Computed properties of Ca2SnPtO6 (C2/m)

Ca2SnPtO6 was built from CaPtO3 (Cmcm) by replacing 50% of the Pt by Sn in an ordered pattern.

r2SCAN: meta-GGA DFT (VASP), gave the structure
HSE06: hybrid DFT (VASP), at the r2SCAN geometry
PBEsol: plane-wave DFT (VASP), relaxed for itself

Computing times, on virtual CPUs of a shared Intel Xeon server
Method | k-points | One run
r2SCAN (VASP) | 8×8×3 | 3.6 min on 4 CPUs
PBEsol (VASP) | 8×8×3 | 5.4 min on 1 CPU
r2SCAN+rVV10 (VASP) | 8×8×3 | 7.1 min on 2 CPUs
TASK (VASP) | 8×8×3 | 19 min on 2 CPUs
TPSSh (VASP) | 5×5×2 | 16 min on 16 CPUs
HSE06 (VASP) | 5×5×2 | 19 min on 16 CPUs
One run is the wall time to compute the 10-atom cell from scratch, at fixed geometry with those k-points, plus any analysis of its bands, orbitals and charges, which differs between methods.

Spin-orbit coupling is left out of the properties listed below, though the crystal holds Pt. The thermal expansion is from quasi-harmonic theory to first order, for the perfect crystal. Against 74 measured crystals, r2SCAN's mean coefficient was typically 10% off, and one time in ten 30% or more. PBEsol's was no worse, at 9% and 21%. The phonons were computed in supercells, with k-meshes of their own. The learned potential's expansion is only a rough guide: typically 10% off PBEsol's, and at times a third or more.

The crystal is monoclinic (C2/m). Its primitive cell in POSCAR format:
Ca2SnPtO6
1.0
1.5684 -5.0824 -0.0104
1.5684 5.0824 0.0104
0 0.0153 7.4642
O Ca Sn Pt
6 2 1 1
Direct
0.0805 0.9195 0.2525
0.9195 0.0805 0.7475
0.6265 0.3735 0.5469
0.3735 0.6265 0.4531
0.3684 0.6316 0.057
0.6316 0.3684 0.943
0.7464 0.2536 0.255
0.2536 0.7464 0.745
0 0 0
0 0 0.5

At 0 K, r2SCAN finds no imaginary vibration at the zone centre. Its r2SCAN energy of mixing from CaPtO3 and CaSnO3 in the Cmcm structure is +10 meV/atom.

Method | Band gap (eV) | Formation energy (eV/atom) | Volume per atom (Å³) | Mean linear thermal expansion coefficient at 300 K (10⁻⁶/K)
r2SCAN | 1.78 | −2.146 | 11.90 | 7.68
HSE06 | 3.24 | n/a | n/a | n/a
PBEsol | 1.37 | −2.020 | 11.77 | 8.37

In r2SCAN the gap is indirect; the valence edge is mainly Pt d and O p; the conduction edge is mainly Pt d and O p.